Monoclinic Zn3CdHg6S4Te6 from first principles

Zn3CdHg6S4Te6 was modelled from Cd2Hg3S2Te3 (R3m; itself made from HgTe by substitution) by replacing 75% of the Cd by Zn in an ordered pattern.

We optimised the atoms and lattice with plane-wave r2SCAN in VASP, keeping the symmetry. For comparison we relaxed it with PBEsol (VASP) and the machine-learned potential PET-OMat-S+D3(BJ).

Computing times, on virtual CPUs of a shared AMD EPYC server
Method | k-points | One run
r2SCAN (VASP) | 5×3×1 | 5.6 min on 4 CPUs
PBEsol (VASP) | 5×3×1 | 5.9 min on 1 CPU
HSE06 (VASP) | 3×2×1 | 2.7 min on 16 CPUs
PET-OMat-S+D3(BJ) | n/a | under 1 s on 1 CPU
One run is the wall time to compute the 20-atom cell from scratch, at fixed geometry with those k-points, plus any analysis of its bands, orbitals and charges, which differs between methods.

A machine-learned potential finds that this structure, once disturbed, distorts and gains at least 24 meV per atom. The formation energy's elemental references include the S8 molecule.

The crystal is monoclinic (Pm). Its primitive cell in POSCAR format:
Zn3CdHg6S4Te6
1.0
-2.1755 -3.7682 0
-6.5494 3.7813 0.005
2.1933 -1.2663 -17.9035
S Zn Cd Te Hg
4 3 1 6 6
Direct
0 0.9457 0.8385
0.5 0.4426 0.8303
0.5 0.0565 0.6751
0 0.5597 0.6727
0 0.9895 0.9678
0.5 0.0987 0.8037
0 0.5981 0.8016
0.5 0.491 0.9716
0.5 0.6626 0.4717
0 0.1535 0.475
0 0.7507 0.2458
0.5 0.2493 0.2546
0 0.3263 0.0298
0.5 0.8564 0.0231
0.5 0.7113 0.6299
0 0.2114 0.6332
0 0.8014 0.4007
0.5 0.3047 0.411
0 0.39 0.1854
0.5 0.9007 0.1784

Property | Method and value
Formation energy (eV/atom) | r2SCAN gives −0.345, PBEsol gives −0.258, PET-OMat-S+D3(BJ) gives −0.249
Volume per atom (Å³) | r2SCAN gives 29.45, PBEsol gives 28.72, PET-OMat-S+D3(BJ) gives 29.07

It has no band gap in r2SCAN.

At 0 K, PET-OMat-S+D3(BJ) finds a vibration that is very soft or unstable.